Relaxed structures: NaSmS2

Biaxial strain was applied to NaSmS2 in the (001) plane. Positive strain is tensile. The atoms and the rest of the lattice relaxed, so that the only stress is the imposed one.

NaSmS2 (P4/mmm), -0.8% biaxial strain in the (001) plane, spin-polarized, relaxed in PBE (VASP):
{"group": "P4/mmm", "cell": {"a": 4.06, "c": 5.595}, "sites": [["Na", "1a", 0, 0, 0], ["S", "1b", 0, 0, 0.5], ["S", "1c", 0.5, 0.5, 0], ["Sm", "1d", 0.5, 0.5, 0.5]]}

NaSmS2 (P4/mmm), -1.6% biaxial strain in the (001) plane, spin-polarized, relaxed in PBE (VASP):
{"group": "P4/mmm", "cell": {"a": 4.027, "c": 5.606}, "sites": [["Na", "1a", 0, 0, 0], ["S", "1b", 0, 0, 0.5], ["S", "1c", 0.5, 0.5, 0], ["Sm", "1d", 0.5, 0.5, 0.5]]}

NaSmS2 (P4/mmm), -2.4% biaxial strain in the (001) plane, spin-polarized, relaxed in PBE (VASP):
{"group": "P4/mmm", "cell": {"a": 3.994, "c": 5.616}, "sites": [["Na", "1a", 0, 0, 0], ["S", "1b", 0, 0, 0.5], ["S", "1c", 0.5, 0.5, 0], ["Sm", "1d", 0.5, 0.5, 0.5]]}

NaSmS2 (P4/mmm), -2.4% biaxial strain in the (001) plane, other dimensions held, spin-polarized, relaxed in PBE (VASP):
{"group": "P4/mmm", "cell": {"a": 3.994, "c": 5.584}, "sites": [["Na", "1a", 0, 0, 0], ["S", "1b", 0, 0, 0.5], ["S", "1c", 0.5, 0.5, 0], ["Sm", "1d", 0.5, 0.5, 0.5]]}
